Relaxed structures: Al2PAs

In Al2PAs, every Al atom was replaced by Ga or In. Each began in the structure of Al2PAs, and the atoms and the lattice relaxed within its symmetry.

Ga2PAs (P3m1), held on the lattice of Al2PAs, relaxed in PBE (VASP):
{"group": "P3m1", "cell": {"a": 3.964, "c": 6.513}, "sites": [["As", "1c", "2/3", "1/3", 0.374], ["Ga", "1a", 0, 0, 0.5083], ["Ga", "1c", "2/3", "1/3", 0.9924], ["P", "1a", 0, 0, 0.8752]]}
